Relaxed structures: CaScIn6

One point defect at a time was put into CaScIn6: Sc vacancy; Ca interstitial. The perfect cell has 32 atoms. Its lattice was held, and the atoms relaxed.

A neutral Sc vacancy in CaScIn6 (P4/mmm), 32-atom cell, relaxed in r2SCAN (VASP):
{"group": "I4/mmm", "cell": {"a": 9.167, "c": 18.373}, "sites": [["Ca", "4d", 0, 0.5, 0.25], ["Ca", "4e", 0, 0, 0.2503], ["In", "8f", 0.25, 0.25, 0.25], ["In", "8h", 0.2488, 0.2488, 0], ["In", "16n", 0, 0.2445, 0.1169], ["In", "16n", 0, 0.2502, 0.3793], ["Sc", "2b", 0, 0, 0.5], ["Sc", "4c", 0, 0.5, 0]]}

A neutral Sc vacancy in CaScIn6 (P4/mmm), 32-atom cell, relaxed in PBEsol (VASP):
{"group": "I4/mmm", "cell": {"a": 9.074, "c": 18.177}, "sites": [["Ca", "4d", 0, 0.5, 0.25], ["Ca", "4e", 0, 0, 0.2505], ["In", "8f", 0.25, 0.25, 0.25], ["In", "8h", 0.2488, 0.2488, 0], ["In", "16n", 0, 0.2449, 0.1176], ["In", "16n", 0, 0.2503, 0.3791], ["Sc", "2b", 0, 0, 0.5], ["Sc", "4c", 0, 0.5, 0]]}

A neutral Ca interstitial in CaScIn6 (P4/mmm), 32-atom cell, relaxed in r2SCAN (VASP):
{"group": "Imm2", "cell": {"a": 9.167, "b": 9.167, "c": 18.373}, "sites": [["Ca", "2b", 0, 0.5, 0.39], ["Ca", "4d", 0, 0.235, 0.522], ["Ca", "4d", 0, 0.2399, 0.0093], ["In", "2a", 0, 0, 0.1389], ["In", "2a", 0, 0, 0.3877], ["In", "2a", 0, 0, 0.6501], ["In", "2b", 0, 0.5, 0.1324], ["In", "2b", 0, 0.5, 0.6557], ["In", "2b", 0, 0.5, 0.8837], ["In", "4c", 0.1435, 0, 0.8945], ["In", "4c", 0.2267, 0.5, 0.2544], ["In", "4c", 0.2286, 0.5, 0.5358], ["In", "4c", 0.2446, 0.5, 0.0139], ["In", "4c", 0.2497, 0, 0.2606], ["In", "8e", 0.2348, 0.2212, 0.3817], ["In", "8e", 0.2495, 0.2534, 0.1432], ["Sc", "4d", 0, 0.2351, 0.2564], ["Sc", "4d", 0, 0.2397, 0.7693]]}

A neutral Ca interstitial in CaScIn6 (P4/mmm), 32-atom cell, relaxed in PBEsol (VASP):
{"group": "Imm2", "cell": {"a": 9.074, "b": 9.074, "c": 18.177}, "sites": [["Ca", "2b", 0, 0.5, 0.39], ["Ca", "4d", 0, 0.2356, 0.5218], ["Ca", "4d", 0, 0.2394, 0.0091], ["In", "2a", 0, 0, 0.1388], ["In", "2a", 0, 0, 0.3877], ["In", "2a", 0, 0, 0.6496], ["In", "2b", 0, 0.5, 0.1318], ["In", "2b", 0, 0.5, 0.6558], ["In", "2b", 0, 0.5, 0.8838], ["In", "4c", 0.1436, 0, 0.8938], ["In", "4c", 0.2257, 0.5, 0.254], ["In", "4c", 0.2281, 0.5, 0.5353], ["In", "4c", 0.2452, 0.5, 0.0147], ["In", "4c", 0.2494, 0, 0.2604], ["In", "8e", 0.2347, 0.2206, 0.3824], ["In", "8e", 0.2497, 0.2534, 0.1432], ["Sc", "4d", 0, 0.2356, 0.2566], ["Sc", "4d", 0, 0.2384, 0.7697]]}
